Relaxed structures: CdZnTe2

The amount of As in CdZnTe2 was varied, by putting it in place of one Te atom (next to 3 Cd and 1 Zn) in cells of 36, 16 and 8 atoms. In each cell the atoms and the lattice relaxed.

CdZnTe2 (P3m1), relaxed in PW91 (ABINIT):
{"group": "P3m1", "cell": {"a": 4.506, "c": 7.448}, "sites": [["Cd", "1c", "2/3", "1/3", 0.005], ["Te", "1a", 0, 0, 0.8586], ["Te", "1c", "2/3", "1/3", 0.3879], ["Zn", "1a", 0, 0, 0.4985]]}

As substituting for Te (next to 3 Cd and 1 Zn) in CdZnTe2 (P3m1), 5.56% As, spin-polarized, relaxed in PBE (GPAW):
{"group": "R3m", "cell": {"a": 13.396, "c": 22.288}, "sites": [["As", "3a", 0, 0, 0.6042], ["Cd", "9b", 0.2051, 0.1026, 0.5563], ["Cd", "9b", 0.2218, 0.4436, 0.5535], ["Cd", "9b", 0.2221, 0.4442, 0.8864], ["Te", "3a", 0, 0, 0.2696], ["Te", "3a", 0, 0, 0.9363], ["Te", "9b", 0.2206, 0.1103, 0.7594], ["Te", "9b", 0.2217, 0.1108, 0.4279], ["Te", "9b", 0.222, 0.4439, 0.7594], ["Te", "18c", 0.0027, 0.3345, 0.2694], ["Zn", "3a", 0, 0, 0.0562], ["Zn", "3a", 0, 0, 0.3894], ["Zn", "3a", 0, 0, 0.7135], ["Zn", "18c", 0.0008, 0.3325, 0.3893]]}

As substituting for Te (next to 3 Cd and 1 Zn) in CdZnTe2 (P3m1), 12.5% As, relaxed in PBE (GPAW):
16
Lattice="-4.4307 0.0028 -7.4274 4.4307 0.0028 -7.4274 4.4307 -7.6605 0.003" pbc="T T T"
Te 4.441 -5.118 -11.987
Te 2.215 -1.254 -11.983
Zn 0.004 -2.555 -11.157
Zn 2.215 -6.371 -11.123
As 6.646 -6.372 -8.527
Te 2.215 -6.34 -8.459
Te 0.029 -2.569 -8.481
Te 4.402 -2.569 -8.481
Cd -0.162 -5.199 -7.404
Cd 4.593 -5.199 -7.404
Cd -2.215 -1.276 -7.4
Cd 2.215 -1.087 -7.426
Te 4.42 -5.12 -4.56
Te 2.215 -1.27 -4.577
Zn -0.004 -2.558 -3.729
Zn 2.215 -6.379 -3.546

As substituting for Te (next to 3 Cd and 1 Zn) in CdZnTe2 (P3m1), 25% As, relaxed in PBE (GPAW):
8
Lattice="4.3792 0 0 -2.1896 3.7925 0 0 0 14.7911" pbc="T T T"
Cd 0 2.528 0.129
Te 0 2.528 2.939
Zn 2.19 1.264 3.905
As 2.19 1.264 6.346
Cd 0 2.528 7.247
Te 0 2.528 10.156
Zn 2.19 1.264 11.03
Te 2.19 1.264 13.715

As substituting for Te (next to 3 Cd and 1 Zn) in CdZnTe2 (P3m1), 25% As, relaxed in PW91 (ABINIT):
8
Lattice="4.387 0 0 -2.1935 3.7992 0 0 0 14.8155" pbc="T T T"
Cd 0 2.533 0.133
Te 0 2.533 2.948
Zn 2.193 1.266 3.917
As 2.193 1.266 6.354
Cd 0 2.533 7.25
Te 0 2.533 10.17
Zn 2.193 1.266 11.049
Te 2.193 1.266 13.737

As substituting for Te (next to 3 Cd and 1 Zn) in CdZnTe2 (P3m1), 25% As, relaxed in rSCAN (VASP):
8
Lattice="4.3444 0 0 -2.1722 3.7623 0 0 0 14.7116" pbc="T T T"
Cd 0 2.508 0.136
Te 0 2.508 2.932
Zn 2.172 1.254 3.895
As 2.172 1.254 6.307
Cd 0 2.508 7.206
Te 0 2.508 10.1
Zn 2.172 1.254 10.965
Te 2.172 1.254 13.629
